Relaxed structures: LaVO4

In LaVO4, one V atom in 6 was replaced by Li or Sc. All runs used one cell of 36 atoms, in which the atoms and the lattice relaxed.

LaVO4 (I41/amd), relaxed in r2SCAN0:
{"group": "I4_1/amd", "origin": 2, "cell": {"a": 7.432, "c": 6.513}, "sites": [["La", "4a", 0, 0.25, 0.875], ["O", "16h", 0, 0.074, 0.2099], ["V", "4b", 0, 0.25, 0.375]]}

Li substituting for V in LaVO4 (I41/amd), 1 in 6, spin-polarized, relaxed in PBEsol:
{"group": "I-4m2", "cell": {"a": 7.433, "c": 19.549}, "sites": [["La", "2a", 0, 0, 0], ["La", "2d", 0, 0.5, 0.75], ["La", "4e", 0, 0, 0.3339], ["La", "4f", 0, 0.5, 0.0845], ["Li", "2c", 0, 0.5, 0.25], ["O", "8i", 0, 0.1769, 0.1113], ["O", "8i", 0, 0.1776, 0.777], ["O", "8i", 0, 0.1778, 0.4448], ["O", "8i", 0, 0.3149, 0.3147], ["O", "8i", 0, 0.3216, 0.9725], ["O", "8i", 0, 0.3233, 0.6391], ["V", "2b", 0, 0, 0.5], ["V", "4e", 0, 0, 0.1673], ["V", "4f", 0, 0.5, 0.5831]]}

Li substituting for V in LaVO4 (I41/amd), 1 in 6, spin-polarized, relaxed in r2SCAN:
{"group": "I-4m2", "cell": {"a": 7.507, "c": 19.763}, "sites": [["La", "2a", 0, 0, 0], ["La", "2d", 0, 0.5, 0.75], ["La", "4e", 0, 0, 0.336], ["La", "4f", 0, 0.5, 0.0821], ["Li", "2c", 0, 0.5, 0.25], ["O", "8i", 0, 0.1768, 0.7774], ["O", "8i", 0, 0.1773, 0.1128], ["O", "8i", 0, 0.1775, 0.446], ["O", "8i", 0, 0.3146, 0.3117], ["O", "8i", 0, 0.3226, 0.971], ["O", "8i", 0, 0.3242, 0.6389], ["V", "2b", 0, 0, 0.5], ["V", "4e", 0, 0, 0.1679], ["V", "4f", 0, 0.5, 0.5837]]}

Li substituting for V in LaVO4 (I41/amd), 1 in 6, spin-polarized, relaxed in r2SCAN0:
{"group": "I-4m2", "cell": {"a": 7.468, "c": 19.67}, "sites": [["La", "2a", 0, 0, 0], ["La", "2d", 0, 0.5, 0.75], ["La", "4e", 0, 0, 0.3358], ["La", "4f", 0, 0.5, 0.0816], ["Li", "2c", 0, 0.5, 0.25], ["O", "8i", 0, 0.1757, 0.7778], ["O", "8i", 0, 0.176, 0.1128], ["O", "8i", 0, 0.1762, 0.4461], ["O", "8i", 0, 0.3148, 0.3113], ["O", "8i", 0, 0.324, 0.9708], ["O", "8i", 0, 0.325, 0.6385], ["V", "2b", 0, 0, 0.5], ["V", "4e", 0, 0, 0.1677], ["V", "4f", 0, 0.5, 0.5837]]}

Sc substituting for V in LaVO4 (I41/amd), 1 in 6, spin-polarized, relaxed in PBEsol:
{"group": "I-4m2", "cell": {"a": 7.435, "c": 19.803}, "sites": [["La", "2a", 0, 0, 0], ["La", "2d", 0, 0.5, 0.75], ["La", "4e", 0, 0, 0.3355], ["La", "4f", 0, 0.5, 0.0804], ["O", "8i", 0, 0.177, 0.1111], ["O", "8i", 0, 0.1774, 0.7781], ["O", "8i", 0, 0.1777, 0.4457], ["O", "8i", 0, 0.3117, 0.3181], ["O", "8i", 0, 0.3213, 0.9703], ["O", "8i", 0, 0.3237, 0.64], ["Sc", "2c", 0, 0.5, 0.25], ["V", "2b", 0, 0, 0.5], ["V", "4e", 0, 0, 0.1667], ["V", "4f", 0, 0.5, 0.5846]]}

Sc substituting for V in LaVO4 (I41/amd), 1 in 6, spin-polarized, relaxed in r2SCAN (doubtful):
{"group": "I-4m2", "cell": {"a": 7.482, "c": 19.969}, "sites": [["La", "2a", 0, 0, 0], ["La", "2d", 0, 0.5, 0.75], ["La", "4e", 0, 0, 0.3359], ["La", "4f", 0, 0.5, 0.0799], ["O", "8i", 0, 0.1765, 0.112], ["O", "8i", 0, 0.1766, 0.7784], ["O", "8i", 0, 0.1772, 0.4464], ["O", "8i", 0, 0.3123, 0.3176], ["O", "8i", 0, 0.322, 0.9698], ["O", "8i", 0, 0.3244, 0.6393], ["Sc", "2c", 0, 0.5, 0.25], ["V", "2b", 0, 0, 0.5], ["V", "4e", 0, 0, 0.1669], ["V", "4f", 0, 0.5, 0.5846]]}
